Relaxed structures: PtNi2

Films of PtNi2 with (001) faces were cut to different thicknesses. Each has the bulk's composition, and bare surfaces. Indices refer to the conventional cell of the ordered crystal (Immm). On the cubic axes of the simpler crystal in which Ni and Pt aren't told apart, (001) is of the type {110}. The in-plane lattice was held at the bulk's, and all atoms relaxed.

The (001) surface of PtNi2 (Immm), 3.9 Å film, spin-polarized, relaxed in PBEsol:
3
Lattice="2.6317 0 0 0 3.5618 0 0 0 15.6401" pbc="T T F"
Ni 0 0 6.637
Pt 1.316 1.781 7.82
Ni 0 0 9.004

The (001) surface of PtNi2 (Immm), 7.7 Å film, spin-polarized, relaxed in PBEsol:
6
Lattice="2.6317 0 0 0 3.5618 0 0 0 19.5095" pbc="T T F"
Ni 0 0 6.67
Pt 1.316 1.781 7.792
Ni 0 0 9.154
Ni 1.316 1.781 10.355
Pt 0 0 11.717
Ni 1.316 1.781 12.839

The (001) surface of PtNi2 (Immm), 11.6 Å film, spin-polarized, relaxed in PBEsol:
9
Lattice="2.6317 0 0 0 3.5618 0 0 0 23.3789" pbc="T T F"
Ni 0 0 6.662
Pt 1.316 1.781 7.789
Ni 0 0 9.159
Ni 1.316 1.781 10.374
Pt 0 0 11.689
Ni 1.316 1.781 13.005
Ni 0 0 14.22
Pt 1.316 1.781 15.59
Ni 0 0 16.717

The (001) surface of PtNi2 (Immm), 15.5 Å film, spin-polarized, relaxed in PBEsol:
12
Lattice="2.6317 0 0 0 3.5618 0 0 0 27.2483" pbc="T T F"
Ni 0 0 6.666
Pt 1.316 1.781 7.787
Ni 0 0 9.16
Ni 1.316 1.781 10.375
Pt 0 0 11.687
Ni 1.316 1.781 13.013
Ni 0 0 14.236
Pt 1.316 1.781 15.561
Ni 0 0 16.873
Ni 1.316 1.781 18.088
Pt 0 0 19.461
Ni 1.316 1.781 20.582
